TiNb3Si2C6 (P3m1)

This crystal was derived from ZrNb3Si2C6 (P3m1; itself made from SiC by substitution) by replacing Zr by Ti.

How was it computed?
The geometry is from r2SCAN (VASP, 520 eV cutoff) under symmetry constraints. Values from PBE (VASP) and the machine-learned potential PET-OMAD-S follow a separate relaxation.

Computing times, on virtual CPUs of a shared server
Method | k-points | One run
r2SCAN (VASP) | 12×12×2 | not given
r2SCAN (GPAW) | 12×12×2 | 2.2 min on 8 CPUs
PBE (VASP) | 12×12×2 | not given
SCAN (VASP) | 12×12×2 | not given
PET-OMAD-S | n/a | under 1 s on 1 CPU
One run is the wall time to compute the 12-atom cell from scratch, at fixed geometry with those k-points, plus any analysis of its bands, orbitals and charges, which differs between methods.

The density of states is a broadened average over interpolated bands, and can be 20% or more from the value at the Fermi level itself. The formation energy's elemental references include diamond-cubic C.

Where are the atoms?
Trigonal, P3m1 (No. 156), with a = 3.271 Å, c = 16.516 Å
C 1a (0, 0, 0.1430), 1a (0, 0, 0.6128), 1c (2/3, 1/3, 0.2927), 1b (1/3, 2/3, 0.7877), 1b (1/3, 2/3, 0.4435), 1c (2/3, 1/3, 0.9665)
Si 1c (2/3, 1/3, 0.1776), 1b (1/3, 2/3, 0.3296)
Ti 1a (0, 0, 0.4888)
Nb 1b (1/3, 2/3, 0.6617), 1c (2/3, 1/3, 0.8377), 1a (0, 0, 0.0122)

What does the calculation predict?
Property | r2SCAN | PBE | PET-OMAD-S
Formation energy (eV/atom) | −0.147 | −0.044 | 0.010
Volume per atom (Å³) | 12.76 | 12.84 | 12.63
Bulk modulus (GPa) | n/a | n/a | 191
Density of states within 0.4 eV of E_F (states/eV per atom) | 0.27 | 0.30 | n/a

It has no band gap in r2SCAN, and the states at the Fermi level are mainly Nb d.

What is known of its stability?
At 0 K, PET-OMAD-S finds no imaginary vibration in a supercell of 48 atoms.